Relaxed structures: TlAgMnSnBr6

In TlAgMnSnBr6, every Br atom was replaced by Cl or I. Each began in the structure of TlAgMnSnBr6, and the atoms and the lattice relaxed within its symmetry.

TlAgMnSnBr6 (R3), spin-polarized, relaxed in r2SCAN (VASP):
{"group": "R3", "cell": {"a": 7.533, "c": 19.073}, "sites": [["Ag", "3a", 0, 0, 0.2007], ["Br", "9b", 0.02, 0.43, 0.7524], ["Br", "9b", 0.039, 0.669, 0.5859], ["Mn", "3a", 0, 0, 0.997], ["Sn", "3a", 0, 0, 0.5061], ["Tl", "3a", 0, 0, 0.7813]]}

TlAgMnSnBr6 (R3), spin-polarized, relaxed in optPBE-vdW (VASP):
{"group": "R3", "cell": {"a": 7.618, "c": 19.069}, "sites": [["Ag", "3a", 0, 0, 0.206], ["Br", "9b", 0.0214, 0.4284, 0.7512], ["Br", "9b", 0.0403, 0.674, 0.587], ["Mn", "3a", 0, 0, 0.9976], ["Sn", "3a", 0, 0, 0.5061], ["Tl", "3a", 0, 0, 0.7756]]}

TlAgMnSnBr6 (R3), spin-polarized, relaxed in LDA (GPAW):
{"group": "R3", "cell": {"a": 7.28, "c": 18.56}, "sites": [["Ag", "3a", 0, 0, 0.1965], ["Br", "9b", 0.0062, 0.7062, 0.9195], ["Br", "9b", 0.0201, 0.4274, 0.7509], ["Mn", "3a", 0, 0, 0.9974], ["Sn", "3a", 0, 0, 0.5087], ["Tl", "3a", 0, 0, 0.7862]]}

TlAgMnSnCl6 (R3), spin-polarized, relaxed in PBEsol (VASP):
{"group": "R3", "cell": {"a": 7.084, "c": 17.738}, "sites": [["Ag", "3a", 0, 0, 0.792], ["Cl", "9b", 0.0482, 0.6707, 0.7489], ["Cl", "9b", 0.1059, 0.3553, 0.5807], ["Mn", "3a", 0, 0, 0.0016], ["Sn", "3a", 0, 0, 0.4921], ["Tl", "3a", 0, 0, 0.2256]]}

TlAgMnSnCl6 (R3), spin-polarized, relaxed in LDA (GPAW):
{"group": "R3", "cell": {"a": 6.987, "c": 17.266}, "sites": [["Ag", "3a", 0, 0, 0.7897], ["Cl", "9b", 0.0525, 0.6752, 0.7497], ["Cl", "9b", 0.1038, 0.3542, 0.5806], ["Mn", "3a", 0, 0, 0.0008], ["Sn", "3a", 0, 0, 0.4898], ["Tl", "3a", 0, 0, 0.2288]]}

TlAgMnSnI6 (R3), spin-polarized, relaxed in PBEsol (VASP):
{"group": "R3", "cell": {"a": 7.762, "c": 20.544}, "sites": [["Ag", "3a", 0, 0, 0.1866], ["I", "9b", 0.0054, 0.6895, 0.9214], ["I", "9b", 0.0197, 0.4103, 0.7485], ["Mn", "3a", 0, 0, 0.9952], ["Sn", "3a", 0, 0, 0.505], ["Tl", "3a", 0, 0, 0.8034]]}

TlAgMnSnI6 (R3), spin-polarized, relaxed in optPBE-vdW (VASP):
{"group": "R3", "cell": {"a": 7.969, "c": 21.053}, "sites": [["Ag", "3a", 0, 0, 0.8106], ["I", "9b", 0.0028, 0.6861, 0.0776], ["I", "9b", 0.0734, 0.351, 0.5866], ["Mn", "3a", 0, 0, 0.0033], ["Sn", "3a", 0, 0, 0.4954], ["Tl", "3a", 0, 0, 0.1982]]}

TlAgMnSnI6 (R3), spin-polarized, relaxed in LDA (GPAW):
{"group": "R3", "cell": {"a": 7.598, "c": 20.38}, "sites": [["Ag", "3a", 0, 0, 0.816], ["I", "9b", 0.0176, 0.6735, 0.7437], ["I", "9b", 0.0688, 0.3521, 0.5869], ["Mn", "3a", 0, 0, 0.0052], ["Sn", "3a", 0, 0, 0.4951], ["Tl", "3a", 0, 0, 0.1921]]}

TlAgMnSnCl6 (R3), held on the lattice of TlAgMnSnBr6, spin-polarized, relaxed in r2SCAN (VASP):
{"group": "R3", "cell": {"a": 7.534, "c": 19.066}, "sites": [["Ag", "3a", 0, 0, 0.2028], ["Cl", "9b", 0.0193, 0.4502, 0.7575], ["Cl", "9b", 0.0199, 0.7348, 0.9177], ["Mn", "3a", 0, 0, 0.9888], ["Sn", "3a", 0, 0, 0.4934], ["Tl", "3a", 0, 0, 0.7892]]}

TlAgMnSnCl6 (R3), held on the lattice of TlAgMnSnBr6, spin-polarized, relaxed in PBEsol (VASP):
{"group": "R3", "cell": {"a": 7.395, "c": 18.888}, "sites": [["Ag", "3a", 0, 0, 0.8035], ["Cl", "9b", 0.0639, 0.6824, 0.7489], ["Cl", "9b", 0.1177, 0.3574, 0.5757], ["Mn", "3a", 0, 0, 0.0107], ["Sn", "3a", 0, 0, 0.5034], ["Tl", "3a", 0, 0, 0.2087]]}

TlAgMnSnCl6 (R3), held on the lattice of TlAgMnSnBr6, spin-polarized, relaxed in LDA (GPAW):
{"group": "R3", "cell": {"a": 7.279, "c": 18.561}, "sites": [["Ag", "3a", 0, 0, 0.2], ["Cl", "9b", 0.0196, 0.7323, 0.9168], ["Cl", "9b", 0.0273, 0.4514, 0.7564], ["Mn", "3a", 0, 0, 0.9923], ["Sn", "3a", 0, 0, 0.4969], ["Tl", "3a", 0, 0, 0.791]]}
